Computed properties of Ba3Zn3SbAs2H3 (R3)

Ba3Zn3SbAs2H3 was derived from BaMgAsH (P3m1) by replacing 33.3% of the As by Sb in an ordered pattern, then replacing Mg by Zn.

How was it computed?
Our DFT code relaxed the cell in r2SCAN, with our DFT code's soft PAW datasets, plane waves to 500 eV, Gaussian smearing of 0.02 eV. A copy was also relaxed with the hybrid HSE06 (VASP) and PBEsol (our DFT code).

Computing times, on virtual CPUs of a shared AMD EPYC server
Method | k-points | One run
r2SCAN (our DFT code) | 4×4×4 | 54 s on 1 CPU
PBEsol (our DFT code) | 4×4×4 | 31 s on 1 CPU
r2SCAN+SOC (our DFT code) | 4×4×4 | 68 s on 2 CPUs
TM (VASP) | 4×4×4 | not given
HSE06 (VASP) | 3×3×3 | not given
HSEsol (our DFT code) | 3×3×3 | 80 s on 1 CPU
One run is the wall time to compute the 12-atom cell from scratch, at fixed geometry with those k-points, plus any analysis of its bands, orbitals and charges, which differs between methods. Semilocal runs correct the energies, forces and stresses of HSE06 (VASP) and HSEsol (our DFT code) for a coarse k-mesh, and a single run's time leaves them out.

Spin-orbit coupling is left out of the properties listed below, though the crystal holds Sb. The HSE06 k-mesh is coarse, which can put its gap about 0.05 eV off.

Where are the atoms?
The crystal is trigonal, R3 (No. 146, hexagonal axes), with a = 7.631 Å, c = 15.434 Å. Its sites are H 9b (0.3375, 0.3266, 0.0363); Zn 9b (0.3359, 0.3181, 0.1472); Sb 3a (0, 0, 0.5119); As 3a (0, 0, 0.8504), 3a (0, 0, 0.1800); Ba 9b (0.3301, 0.0055, 0.3328). Ba has 3 H at 2.59 to 2.63 Å; Zn has 2 As at 2.53 to 2.55, 1 H at 1.71 and 1 Sb at 2.71 Å.

What does the calculation predict?
Property | Method and value
Band gap (eV) | r2SCAN gives 1.41, HSE06 gives 1.77, PBEsol gives 0.98
Formation energy (eV/atom) | r2SCAN gives −0.849, HSE06 gives −0.811, PBEsol gives −0.732
Volume per atom (Å³) | r2SCAN gives 21.62, HSE06 gives 21.67, PBEsol gives 20.68
Mean static permittivity | r2SCAN gives 16.2
Bulk modulus (GPa) | PBEsol gives 50
Harmonic-mean electron mass (m_e) | r2SCAN gives 0.187, PBEsol gives 0.185

In r2SCAN the gap is indirect; the valence edge is mainly As p and Sb p.

What is known of its stability?
At 0 K, r2SCAN finds no imaginary vibration at the zone centre.